Trigonal Sc3C from first principles

Sc3C was derived from Sc3O (R-3c) by replacing O by C.

How was it computed?
Structure relaxed by r2SCAN in our DFT code. Also run on that structure: the hybrid HSE06 (our DFT code). Relaxed separately: PBEsol (our DFT code) and the machine-learned potential SevenNet-0.

Computing times, on virtual CPUs of a shared Intel Xeon server
Method | k-points | One run
r2SCAN (our DFT code) | 8×8×8 | 1.7 min on 1 CPU
PBEsol (our DFT code) | 8×8×8 | 66 s on 1 CPU
MS1 (VASP) | 8×8×8 | not given
r2SCAN+rVV10 (VASP) | 8×8×8 | not given
HSE06 (our DFT code) | 7×7×7 | 1.7 min on 6 CPUs
SevenNet-0 | n/a | under 1 s on 1 CPU
One run is the wall time to compute the 8-atom cell from scratch, at fixed geometry with those k-points, plus any analysis of its bands, orbitals and charges, which differs between methods.

The formation energy's elemental references include diamond-cubic C. HSE06 tends to make a metal's bands too wide and its moments too large, so a GGA is often nearer to measurement. The density of states is a broadened average over interpolated bands, and can be 20% or more from the value at the Fermi level itself.

Where are the atoms?
The crystal is trigonal (R-3c). Its primitive cell in extended XYZ format, in Å:
8
Lattice="2.856 1.6489 5.4249 -2.856 1.6489 5.4249 0 -3.2978 5.4249" pbc="T T T"
C 0 0 8.137
C 0 0 0
Sc -0.868 -1.649 6.781
Sc 0.868 1.649 9.494
Sc 1.862 0.073 6.781
Sc -1.862 -0.073 9.494
Sc -0.994 1.576 6.781
Sc 0.994 -1.576 9.494

What is known of its stability?
At 0 K, r2SCAN finds no imaginary vibration in a supercell of 64 atoms.

What does the calculation predict?
Property | Method and value
Formation energy (eV/atom) | r2SCAN gives −0.371, PBEsol gives −0.288, SevenNet-0 gives −0.482
Volume per atom (Å³) | r2SCAN gives 19.16, PBEsol gives 18.48, SevenNet-0 gives 19.79
Bulk modulus (GPa) | PBEsol gives 84, SevenNet-0 gives 75
Density of states at E_F (states/eV per atom) | r2SCAN gives 1.31, HSE06 gives 1.04, PBEsol gives 1.37
Shear modulus (GPa) | PBEsol gives 44, SevenNet-0 gives 24
Debye temperature from elasticity (K) | PBEsol gives 457, SevenNet-0 gives 347
Highest phonon at Γ (cm⁻¹) | PBEsol gives 438, SevenNet-0 gives 539

It has no band gap in r2SCAN, and the states at the Fermi level are mainly Sc d. It has none in HSE06 either.